Relaxed structures: Ca2Ir4ZnGe3

In Ca2Ir4ZnGe3, one Ge atom in 9 (5-fold site) was replaced by Si, Ga or Sb. All runs used one cell of 30 atoms, in which the atoms and the lattice relaxed.

Ca2Ir4ZnGe3 (C222), relaxed in r2SCAN:
{"group": "C222", "cell": {"a": 5.903, "b": 5.907, "c": 10.227}, "sites": [["Ca", "4k", 0.25, 0.25, 0.2507], ["Ge", "2d", 0, 0, 0.5], ["Ge", "4k", 0.25, 0.25, 0.8712], ["Ir", "2a", 0, 0, 0], ["Ir", "2b", 0, 0.5, 0], ["Ir", "4k", 0.25, 0.25, 0.6339], ["Zn", "2c", 0, 0.5, 0.5]]}

Ca2Ir4ZnGe3 (C222), relaxed in PBEsol:
{"group": "C222", "cell": {"a": 5.86, "b": 5.863, "c": 10.249}, "sites": [["Ca", "4k", 0.25, 0.25, 0.2505], ["Ge", "2d", 0, 0, 0.5], ["Ge", "4k", 0.25, 0.25, 0.8704], ["Ir", "2a", 0, 0, 0], ["Ir", "2b", 0, 0.5, 0], ["Ir", "4k", 0.25, 0.25, 0.6345], ["Zn", "2c", 0, 0.5, 0.5]]}

Ca2Ir4ZnGe3 (C222), relaxed in HSE06:
{"group": "C222", "cell": {"a": 5.904, "b": 5.91, "c": 10.215}, "sites": [["Ca", "4k", 0.25, 0.25, 0.25], ["Ge", "2d", 0, 0, 0.5], ["Ge", "4k", 0.25, 0.25, 0.8723], ["Ir", "2a", 0, 0, 0], ["Ir", "2b", 0, 0.5, 0], ["Ir", "4k", 0.25, 0.25, 0.6349], ["Zn", "2c", 0, 0.5, 0.5]]}

Si substituting for Ge (5-fold site) in Ca2Ir4ZnGe3 (C222), 1 in 9, relaxed in r2SCAN:
30
Lattice="4.1688 -4.1712 0 4.1663 8.3399 0 0 0 10.1928" pbc="T T T"
Ge 2.083 -0.001 1.307
Ge 2.084 4.171 1.307
Ge 6.251 4.169 1.3
Ca 4.167 6.255 2.534
Ca 4.162 -2.087 2.558
Ca 4.174 2.086 2.558
Ir 2.058 -0.015 3.733
Ir 2.109 4.185 3.733
Ir 6.251 4.169 3.732
Ge 4.168 -0.001 5.07
Zn 2.084 2.085 5.08
Zn 6.287 2.091 5.12
Ge 4.18 4.187 5.126
Ge 8.322 4.151 5.126
Zn 6.215 6.247 5.12
Ir 4.165 -2.076 6.445
Ir 4.171 2.074 6.445
Ir 4.167 6.255 6.58
Ca 2.076 -0.004 7.63
Ca 2.091 4.174 7.63
Ca 6.251 4.169 7.649
Ge 4.167 -2.085 8.868
Ge 4.168 2.084 8.868
Si 4.167 6.255 8.942
Ir 4.168 -0.001 10.185
Ir 2.084 2.085 10.186
Ir 6.276 2.084 10.16
Ir 4.168 4.193 10.16
Ir 6.226 6.254 10.16
Ir 4.166 8.316 10.16

Si substituting for Ge (5-fold site) in Ca2Ir4ZnGe3 (C222), 1 in 9, relaxed in PBEsol:
30
Lattice="4.14 -4.1429 0 4.1383 8.284 0 0 0 10.2041" pbc="T T T"
Ge 2.068 -0.002 1.316
Ge 2.071 4.143 1.316
Ge 6.209 4.141 1.308
Ca 4.139 6.213 2.534
Ca 4.135 -2.073 2.561
Ca 4.144 2.072 2.561
Ir 2.045 -0.018 3.732
Ir 6.209 4.141 3.73
Ir 2.094 4.16 3.732
Ge 4.139 -0.001 5.078
Zn 2.069 2.071 5.082
Zn 6.244 2.079 5.127
Ge 8.265 4.121 5.131
Ge 4.152 4.162 5.131
Zn 6.173 6.204 5.127
Ir 4.138 -2.064 6.457
Ir 4.141 2.062 6.457
Ir 4.139 6.213 6.592
Ca 2.061 -0.006 7.639
Ca 2.078 4.147 7.639
Ca 6.209 4.141 7.659
Ge 4.14 -2.07 8.869
Ge 4.139 2.069 8.869
Si 4.139 6.213 8.946
Ir 4.139 -0.001 10.197
Ir 2.069 2.071 10.198
Ir 6.231 2.071 10.171
Ir 4.139 4.162 10.17
Ir 6.187 6.212 10.171
Ir 4.138 8.263 10.17

Si substituting for Ge (5-fold site) in Ca2Ir4ZnGe3 (C222), 1 in 9, relaxed in HSE06:
30
Lattice="4.1703 -4.1727 0 4.1665 8.3417 0 0 0 10.1779" pbc="T T T"
Ge 2.083 -0.001 1.294
Ge 2.085 4.172 1.294
Ge 6.252 4.17 1.286
Ca 4.162 -2.088 2.548
Ca 4.176 2.086 2.548
Ca 4.167 6.256 2.524
Ir 2.057 -0.016 3.718
Ir 2.111 4.187 3.718
Ir 6.252 4.17 3.715
Ge 4.169 -0.001 5.061
Zn 2.084 2.085 5.072
Zn 6.291 2.092 5.114
Ge 4.183 4.186 5.12
Ge 8.322 4.153 5.12
Zn 6.214 6.247 5.114
Ir 4.166 -2.075 6.446
Ir 4.172 2.073 6.446
Ir 4.167 6.256 6.586
Ca 2.075 -0.004 7.624
Ca 2.093 4.175 7.624
Ca 6.252 4.17 7.644
Ge 4.169 -2.086 8.866
Ge 4.169 2.083 8.866
Si 4.167 6.256 8.942
Ir 6.278 2.084 10.144
Ir 4.168 4.194 10.143
Ir 6.227 6.255 10.144
Ir 4.166 8.318 10.143
Ir 4.169 -0.001 10.169
Ir 2.084 2.085 10.17

Ga substituting for Ge (5-fold site) in Ca2Ir4ZnGe3 (C222), 1 in 9, relaxed in r2SCAN:
30
Lattice="4.1888 -4.1881 0 4.1859 8.3732 0 0 0 10.1887" pbc="T T T"
Ir 2.098 -2.093 0.02
Ir 0.001 0.003 0.022
Ir 2.093 2.093 0
Ir 6.277 2.091 0.02
Ir 4.186 4.183 0.022
Ge 2.093 -0.002 1.304
Ge 2.094 4.188 1.304
Ge 6.281 4.186 1.304
Ca 4.191 -2.09 2.533
Ca 4.185 2.088 2.533
Ca 4.186 6.28 2.547
Ir 2.091 0.002 3.731
Ir 2.096 4.184 3.731
Ir 6.281 4.186 3.733
Ge 4.187 -4.166 5.092
Zn 2.121 -2.092 5.087
Ge 4.188 -0.001 5.092
Zn 2.093 2.093 5.095
Zn 6.255 2.09 5.087
Ge 4.189 4.164 5.092
Ir 4.186 6.28 6.385
Ir 4.199 -2.083 6.471
Ir 4.177 2.082 6.471
Ca 2.086 -0.011 7.648
Ca 2.101 4.197 7.648
Ca 6.281 4.186 7.65
Ga 4.186 6.28 8.848
Ge 4.179 -2.107 8.899
Ge 4.196 2.105 8.899
Ir 4.188 -0.001 10.186

Ga substituting for Ge (5-fold site) in Ca2Ir4ZnGe3 (C222), 1 in 9, relaxed in PBEsol:
30
Lattice="4.1552 -4.1541 0 4.1524 8.3053 0 0 0 10.2257" pbc="T T T"
Ir 2.077 -2.077 0.02
Ir 0 -0.001 0.022
Ir 2.077 2.076 0.001
Ir 6.231 2.075 0.02
Ir 4.153 4.153 0.022
Ge 2.076 -0.002 1.318
Ge 2.077 4.154 1.318
Ge 6.23 4.152 1.32
Ca 4.157 -2.074 2.541
Ca 4.152 2.072 2.541
Ca 4.153 6.229 2.559
Ir 2.078 0.004 3.738
Ir 2.075 4.149 3.738
Ir 6.23 4.152 3.739
Ge 4.156 -4.132 5.107
Zn 2.105 -2.075 5.105
Ge 4.154 -0.001 5.115
Zn 2.077 2.076 5.115
Zn 6.203 2.073 5.105
Ge 4.153 4.13 5.107
Ir 4.153 6.229 6.414
Ir 4.166 -2.069 6.504
Ir 4.143 2.067 6.504
Ca 2.07 -0.011 7.676
Ca 2.083 4.163 7.676
Ca 6.23 4.152 7.675
Ge 4.145 -2.09 8.924
Ge 4.164 2.089 8.924
Ga 4.153 6.229 8.865
Ir 4.154 -0.001 10.224

Ga substituting for Ge (5-fold site) in Ca2Ir4ZnGe3 (C222), 1 in 9, relaxed in HSE06:
30
Lattice="4.1923 -4.1916 0 4.1893 8.3801 0 0 0 10.1757" pbc="T T T"
Ir 4.194 -4.186 0.026
Ir 2.103 -2.095 0.023
Ir 2.095 2.095 0
Ir 6.28 2.093 0.023
Ir 4.188 4.184 0.026
Ge 2.095 -0.002 1.289
Ge 2.095 4.191 1.289
Ge 6.286 4.189 1.289
Ca 4.196 -2.089 2.523
Ca 4.187 2.087 2.523
Ca 4.19 6.285 2.54
Ir 2.089 0.002 3.714
Ir 2.102 4.187 3.714
Ir 6.286 4.189 3.716
Ge 4.188 -4.165 5.087
Zn 2.127 -2.093 5.08
Ge 4.191 -0.001 5.079
Zn 2.095 2.095 5.087
Zn 6.256 2.091 5.08
Ge 4.194 4.163 5.087
Ir 4.19 6.285 6.379
Ir 4.204 -2.08 6.476
Ir 4.178 2.078 6.476
Ca 2.086 -0.012 7.644
Ca 2.105 4.201 7.644
Ca 6.286 4.189 7.647
Ga 4.19 6.285 8.847
Ge 4.182 -2.11 8.902
Ge 4.2 2.108 8.902
Ir 4.191 -0.001 10.172

Sb substituting for Ge (5-fold site) in Ca2Ir4ZnGe3 (C222), 1 in 9, relaxed in r2SCAN:
30
Lattice="4.1895 -4.1913 0 4.193 8.3861 0 0 0 10.3076" pbc="T T T"
Ir 4.191 0.001 0.007
Ir 2.096 2.097 0.004
Ir 4.188 -4.142 0.059
Ir 2.143 -2.098 0.059
Ir 6.238 2.1 0.059
Ir 4.193 4.144 0.059
Ge 2.106 0.01 1.343
Ge 6.276 -0.007 1.343
Ge 6.287 4.194 1.386
Ca 4.202 -2.088 2.594
Ca 4.179 2.091 2.594
Ca 4.192 6.29 2.621
Ir 2.123 0.026 3.771
Ir 6.258 -0.024 3.771
Ir 6.287 4.194 3.805
Zn 2.14 -2.072 5.121
Ge 0.026 0.043 5.124
Zn 6.241 2.075 5.121
Ge 4.166 4.15 5.124
Ge 4.191 0.001 5.158
Zn 2.096 2.097 5.168
Ir 4.192 6.29 6.376
Ir 4.194 -2.083 6.546
Ir 4.187 2.085 6.546
Ca 6.287 4.194 7.634
Ca 2.128 0.046 7.708
Ca 6.253 -0.043 7.708
Sb 4.192 6.29 8.92
Ge 4.192 -2.091 8.982
Ge 4.19 2.093 8.982

Sb substituting for Ge (5-fold site) in Ca2Ir4ZnGe3 (C222), 1 in 9, relaxed in PBEsol:
30
Lattice="4.1595 -4.1603 0 4.1636 8.3247 0 0 0 10.3297" pbc="T T T"
Ir 4.161 0.001 0.005
Ir 2.081 2.082 0.003
Ir 4.158 -4.112 0.061
Ir 2.127 -2.082 0.06
Ir 6.195 2.085 0.06
Ir 4.164 4.115 0.061
Ge 2.092 0.011 1.352
Ge 6.23 -0.008 1.352
Ge 6.243 4.164 1.395
Ca 4.17 -2.075 2.598
Ca 4.152 2.078 2.598
Ca 4.163 6.244 2.622
Ir 2.114 0.029 3.772
Ir 6.208 -0.027 3.772
Ir 6.243 4.164 3.807
Zn 2.124 -2.055 5.129
Ge 0.029 0.04 5.13
Zn 6.198 2.058 5.129
Ge 4.133 4.123 5.13
Ge 4.161 0.001 5.178
Zn 2.081 2.082 5.184
Ir 4.163 6.244 6.398
Ir 4.161 -2.074 6.567
Ir 4.161 2.077 6.567
Ca 6.243 4.164 7.647
Ca 2.116 0.047 7.729
Ca 6.205 -0.044 7.729
Sb 4.163 6.244 8.934
Ge 4.16 -2.077 8.994
Ge 4.161 2.08 8.994

Sb substituting for Ge (5-fold site) in Ca2Ir4ZnGe3 (C222), 1 in 9, relaxed in HSE06:
30
Lattice="4.1849 -4.1887 0 4.1877 8.3801 0 0 0 10.3141" pbc="T T T"
Ir 4.186 0.001 0.005
Ir 2.093 2.095 0.004
Ir 4.181 -4.146 0.058
Ir 2.133 -2.099 0.057
Ir 6.239 2.101 0.057
Ir 4.19 4.148 0.058
Ge 2.104 0.009 1.329
Ge 6.268 -0.007 1.329
Ge 6.28 4.191 1.38
Ca 4.198 -2.085 2.586
Ca 4.173 2.087 2.586
Ca 4.187 6.285 2.624
Ir 2.115 0.026 3.756
Ir 6.257 -0.024 3.756
Ir 6.28 4.191 3.797
Zn 2.138 -2.069 5.125
Ge 0.025 0.049 5.134
Zn 6.233 2.071 5.125
Ge 4.162 4.142 5.134
Ge 4.186 0.001 5.152
Zn 2.093 2.095 5.169
Ir 4.187 6.285 6.396
Ir 4.19 -2.072 6.565
Ir 4.181 2.073 6.565
Ca 6.28 4.191 7.646
Ca 2.12 0.045 7.722
Ca 6.252 -0.043 7.722
Sb 4.187 6.285 8.93
Ge 4.183 -2.092 9.002
Ge 4.188 2.094 9.002
